Relaxed structures: TaPt2Se5Te

In TaPt2Se5Te, one Te atom in 6 was replaced by S or Sb. All runs used one cell of 54 atoms, in which the atoms and the lattice relaxed.

TaPt2Se5Te (Cm), relaxed in rVV10:
{"group": "Cm", "cell": {"a": 13.564, "b": 3.72, "c": 8.623, "beta": 103.71}, "sites": [["Pt", "2a", 0.1583, 0.5, 0.3402], ["Pt", "2a", 0.4842, 0.5, 0.9713], ["Se", "2a", 0.0247, 0, 0.3036], ["Se", "2a", 0.1191, 0.5, 0.0243], ["Se", "2a", 0.2916, 0, 0.3754], ["Se", "2a", 0.355, 0, 0.9866], ["Se", "2a", 0.4886, 0.5, 0.6348], ["Ta", "2a", 0.3722, 0, 0.7021], ["Te", "2a", 0.2063, 0.5, 0.6616]]}

S substituting for Te in TaPt2Se5Te (Cm), 1 in 6, relaxed in r2SCAN+D3(BJ):
54
Lattice="-4.5631 5.4516 -8.1791 -4.5631 -5.4516 -8.1791 -8.8363 5.4516 8.4136" pbc="T T T"
Se -9.803 0 -13.177
Se -7.602 -1.83 -11.208
Se -7.602 1.83 -11.208
Pt -12.676 1.809 -10.805
Se -11.013 3.648 -10.512
Se -5.985 0 -8.572
Se -5.985 -3.649 -8.435
Se -5.985 3.649 -8.435
Se -12.799 1.828 -8.239
Pt -4.402 -1.816 -7.888
Se -9.388 1.8 -7.915
Pt -4.402 1.816 -7.888
Pt -11.079 3.638 -7.91
Pt -17.67 5.452 -7.858
Se -9.37 5.452 -7.926
Pt -11.161 0 -7.795
Ta -3.459 -3.776 -5.714
Ta -3.47 0 -5.722
Ta -3.459 3.776 -5.714
Ta -10.257 1.913 -5.586
Ta -10.298 5.452 -5.604
Se -5.121 -1.858 -5.264
Se -5.121 1.858 -5.264
Te -8.104 3.665 -5.26
Te -8.104 7.239 -5.26
Te -8.154 0 -5.248
Se -11.884 0 -5.148
S -15.035 5.452 -5.079
Se -12.037 3.655 -4.983
Se -12.037 7.248 -4.983
Se -3.01 0 -3.034
Se -9.834 -1.847 -2.907
Se -9.834 1.847 -2.907
Se -9.818 5.452 -2.92
Pt -14.734 5.452 -2.691
Pt -8.165 0 -2.601
Pt -14.707 1.824 -2.591
Pt -8.113 3.642 -2.626
Se -12.982 3.657 -2.479
Se -12.982 7.246 -2.479
Se -6.45 1.803 -2.333
Se -6.378 5.452 -2.316
Se -8.236 3.623 -0.06
Se -8.228 0 -0.018
Pt -6.516 1.813 0.269
Se -4.825 3.652 0.265
Se -11.535 5.452 0.338
Se -11.454 1.849 0.36
Se -11.454 9.054 0.36
Ta -5.694 3.539 2.593
Te -10.199 3.585 2.973
Te -10.199 7.318 2.973
Pt -10.144 3.627 5.588
Se -8.456 5.452 5.861

S substituting for Te in TaPt2Se5Te (Cm), 1 in 6, relaxed in rVV10:
54
Lattice="-4.6796 5.5682 -8.3578 -4.6796 -5.5682 -8.3578 -8.7851 5.5682 8.4429" pbc="T T T"
Se -10.006 0 -13.524
Se -7.835 -1.878 -11.452
Se -7.835 1.878 -11.452
Pt -12.876 1.85 -11.144
Se -11.17 3.721 -10.833
Se -6.158 0 -8.697
Se -6.157 -3.724 -8.573
Se -6.157 3.724 -8.573
Se -12.991 1.86 -8.503
Se -9.485 1.84 -8.192
Se -9.471 5.568 -8.211
Pt -11.235 3.715 -8.145
Pt -17.868 5.568 -8.113
Pt -11.302 0 -8.026
Ta -3.543 0 -5.866
Ta -3.503 -3.857 -5.835
Ta -10.348 1.934 -5.823
Ta -3.503 3.857 -5.835
Ta -10.374 5.568 -5.845
Te -8.208 0 -5.467
Te -8.172 3.731 -5.479
Te -8.172 7.405 -5.479
Se -5.207 -1.901 -5.376
Se -5.207 1.901 -5.376
Se -12 0 -5.32
S -15.15 5.568 -5.303
Se -12.121 3.737 -5.226
Se -12.121 7.4 -5.226
Se -9.95 -1.881 -3.086
Se -3.128 0 -3.121
Se -9.95 1.881 -3.086
Se -9.933 5.568 -3.105
Pt -8.237 0 -2.763
Pt -14.853 1.857 -2.77
Pt -8.197 3.718 -2.786
Pt -14.887 5.568 -2.846
Se -13.106 3.732 -2.589
Se -13.106 7.404 -2.589
Se -6.49 1.847 -2.475
Se -6.431 5.568 -2.47
Se -8.31 0 -0.12
Se -8.311 3.708 -0.145
Se -11.456 1.869 0.223
Pt -6.555 1.853 0.213
Se -4.805 3.728 0.166
Se -11.519 5.568 0.193
Se -11.456 9.268 0.223
Pt -13.285 3.712 0.381
Pt -13.285 7.424 0.381
Ta -5.668 3.634 2.535
Te -10.19 3.668 2.909
Te -10.19 7.468 2.909
Pt -10.174 3.711 5.588
Se -8.445 5.568 5.886

Sb substituting for Te in TaPt2Se5Te (Cm), 1 in 6, relaxed in r2SCAN+D3(BJ):
54
Lattice="-4.6654 5.4227 -8.2236 -4.6654 -5.4227 -8.2236 -8.8895 5.4227 8.3857" pbc="T T T"
Pt -9.271 0 -16.183
Se -9.937 0 -13.528
Se -7.649 -1.775 -11.363
Se -7.649 1.775 -11.363
Pt -12.916 1.809 -10.848
Se -11.221 3.625 -10.553
Se -6.193 -3.608 -8.579
Se -6.193 3.608 -8.579
Se -6.21 0 -8.505
Se -12.947 1.804 -8.265
Pt -11.224 0 -7.961
Se -9.516 1.815 -7.975
Se -9.522 5.423 -7.969
Pt -4.614 -1.807 -7.902
Pt -4.614 1.807 -7.902
Pt -11.241 3.615 -7.941
Ta -3.566 -3.624 -5.773
Ta -3.566 3.624 -5.773
Ta -3.558 0 -5.742
Ta -10.414 1.807 -5.639
Ta -10.398 5.423 -5.629
Sb -14.872 5.423 -5.398
Se -5.261 -1.809 -5.279
Te -8.275 0 -5.262
Se -5.261 1.809 -5.279
Te -8.269 3.611 -5.268
Te -8.269 7.235 -5.268
Se -12.139 0 -5.013
Se -12.138 3.625 -5.02
Se -12.138 7.22 -5.02
Se -3.013 0 -3.098
Se -9.961 -1.811 -2.939
Se -9.961 1.811 -2.939
Se -9.952 5.423 -2.933
Pt -14.84 1.816 -2.767
Pt -14.798 5.423 -2.775
Pt -8.266 0 -2.617
Pt -8.251 3.613 -2.624
Se -13.102 3.613 -2.539
Se -13.102 7.232 -2.539
Se -6.545 5.423 -2.35
Se -6.556 1.798 -2.329
Se -8.306 0 0.003
Se -8.281 3.619 -0.041
Se -11.767 1.812 0.241
Se -4.85 3.608 0.249
Se -11.767 9.034 0.241
Pt -6.575 1.807 0.283
Se -11.774 5.423 0.255
Ta -5.749 3.616 2.585
Te -10.259 3.594 2.837
Te -10.259 7.252 2.837
Pt -10.175 3.607 5.457
Se -8.46 5.423 5.705

Sb substituting for Te in TaPt2Se5Te (Cm), 1 in 6, relaxed in rVV10:
54
Lattice="-4.8005 5.5709 -8.3933 -4.8005 -5.5709 -8.3933 -8.7362 5.5709 8.3256" pbc="T T T"
Pt -9.475 0 -16.567
Se -10.178 0 -13.751
Se -7.942 -1.814 -11.605
Se -7.942 1.814 -11.605
Pt -13.068 1.857 -11.254
Se -11.353 3.726 -10.928
Se -6.383 -3.704 -8.63
Se -6.396 0 -8.564
Se -13.131 1.862 -8.597
Se -6.383 3.704 -8.63
Se -9.614 1.857 -8.318
Se -9.608 5.571 -8.307
Pt -11.4 0 -8.187
Pt -11.38 3.716 -8.209
Pt -4.701 -1.852 -8.076
Pt -4.701 1.852 -8.076
Ta -3.645 -3.742 -5.918
Ta -3.64 0 -5.879
Ta -10.436 1.889 -5.93
Ta -3.645 3.742 -5.918
Ta -10.435 5.571 -5.92
Sb -14.951 5.571 -5.683
Te -8.287 0 -5.565
Te -8.27 3.719 -5.561
Te -8.27 7.423 -5.561
Se -5.348 -1.865 -5.364
Se -12.131 0 -5.373
Se -5.348 1.865 -5.364
Se -12.166 3.727 -5.294
Se -12.166 7.415 -5.294
Se -10.007 -1.862 -3.187
Se -3.186 0 -3.162
Se -10.007 1.862 -3.187
Se -9.997 5.571 -3.179
Pt -14.981 1.866 -2.959
Pt -14.925 5.571 -2.976
Pt -8.29 0 -2.854
Pt -8.267 3.713 -2.861
Se -13.215 3.71 -2.641
Se -6.524 5.571 -2.556
Se -13.215 7.432 -2.641
Se -6.552 1.845 -2.534
Se -8.33 3.709 -0.204
Se -8.345 0 -0.136
Se -11.628 1.862 0.019
Se -11.636 5.571 0.042
Se -11.628 9.28 0.019
Se -4.813 3.714 0.075
Pt -6.579 1.855 0.184
Ta -5.635 3.682 2.463
Te -10.205 3.699 2.741
Te -10.205 7.443 2.741
Pt -10.18 3.704 5.434
Se -8.462 5.571 5.758
